Relaxed structures: HfPdAl

The amount of Ag in HfPdAl was varied, by putting it in place of one Pd atom in cells of 48, 24 and 12 atoms. In each cell the atoms and the lattice relaxed.

Ag substituting for Pd in HfPdAl (F-43m), 6.25% Ag, relaxed in PBEsol (VASP):
{"group": "I-43m", "cell": {"a": 12.286}, "sites": [["Ag", "2a", 0, 0, 0], ["Al", "8c", 0.1253, 0.1253, 0.1253], ["Al", "24g", 0.1235, 0.3746, 0.3746], ["Hf", "8c", 0.1278, 0.1278, 0.8722], ["Hf", "24g", 0.1241, 0.1241, 0.3736], ["Pd", "6b", 0, 0, 0.5], ["Pd", "24g", 0.001, 0.2507, 0.7493]]}

Ag substituting for Pd in HfPdAl (F-43m), 12.5% Ag, relaxed in PBEsol (VASP):
{"group": "F-43m", "cell": {"a": 12.296}, "sites": [["Ag", "4b", 0, 0, 0.5], ["Al", "16e", 0.1242, 0.1242, 0.1242], ["Al", "16e", 0.1253, 0.1253, 0.6253], ["Hf", "16e", 0.1251, 0.1251, 0.8749], ["Hf", "16e", 0.1276, 0.1276, 0.3724], ["Pd", "4a", 0, 0, 0], ["Pd", "24g", 0.0003, 0.25, 0.75]]}

Ag substituting for Pd in HfPdAl (F-43m), 25% Ag, relaxed in PBEsol (VASP):
{"group": "P-43m", "cell": {"a": 6.159}, "sites": [["Ag", "1b", 0.5, 0.5, 0.5], ["Al", "4e", 0.251, 0.251, 0.749], ["Hf", "4e", 0.2447, 0.2447, 0.2447], ["Pd", "3d", 0, 0, 0.5]]}
